Mg2Nb2S7 (C2/m)

Mg2Nb2S7 was modelled from Mg2Nb2O7 (C2/m) by replacing O by S.

The geometry is from HSE06 (our DFT code, 420 eV cutoff) under symmetry constraints. Values from r2SCAN (our DFT code), the hybrid HISS+SOC (our DFT code) and the machine-learned potential SevenNet-0 follow a separate relaxation.

Computing times, on virtual CPUs of a shared AMD EPYC server
Method | k-points | One run
HSE06 (our DFT code) | 4×4×4 | 98 s on 2 CPUs
r2SCAN (our DFT code) | 4×4×4 | 47 s on 1 CPU
MS1 (VASP) | 4×4×4 | not given
HISS+SOC (our DFT code) | 3×3×3 | 4.4 min on 6 CPUs
SevenNet-0 | n/a | under 1 s on 1 CPU
One run is the wall time to compute the 11-atom cell from scratch, at fixed geometry with those k-points, plus any analysis of its bands, orbitals and charges, which differs between methods. Semilocal runs correct the energies, forces and stresses of HISS+SOC (our DFT code) for a coarse k-mesh, and a single run's time leaves them out.

The formation energy's elemental references include the S8 molecule. HISS is a doubly range-separated hybrid on PBE, with exact exchange only at middle range.

The crystal is monoclinic (C2/m). Its primitive cell in extended XYZ format, in Å:
11
Lattice="3.8393 -5.6129 0.1639 3.8393 5.6129 0.1639 -1.069 0 6.2913" pbc="T T T"
S -0.535 0 3.146
S 2.41 0 4.774
S 4.199 0 1.845
S 1.57 1.976 1.38
S 5.039 -1.976 5.239
S 5.039 1.976 5.239
S 1.57 -1.976 1.38
Mg 3.839 -2.09 0.164
Mg 3.839 2.09 0.164
Nb 1.687 0 2.51
Nb 4.923 0 4.109

Mg has 6 S at 2.58 to 2.71 Å; Nb has 5 S at 2.28 to 2.60 Å.

Property | Method and value
Band gap (eV) | HSE06 gives 1.37, r2SCAN gives 0.82, HISS+SOC gives 1.75
Formation energy (eV/atom) | HSE06 gives −1.022, r2SCAN gives −1.117, SevenNet-0 gives −0.938
Volume per atom (Å³) | HSE06 gives 24.83, r2SCAN gives 24.84, HISS+SOC gives 24.66, SevenNet-0 gives 25.11
Bulk modulus (GPa) | SevenNet-0 gives 41
Harmonic-mean electron mass (m_e) | r2SCAN gives 0.528, HISS+SOC gives 0.579
Harmonic-mean hole mass (m_e) | r2SCAN gives 0.86, HISS+SOC gives 0.99
Shear modulus (GPa) | SevenNet-0 gives 13
Debye temperature from elasticity (K) | SevenNet-0 gives 247

In HSE06 the gap is indirect.

At 0 K, HSE06 finds it unstable, with imaginary vibration at the zone centre (down to 130i cm⁻¹).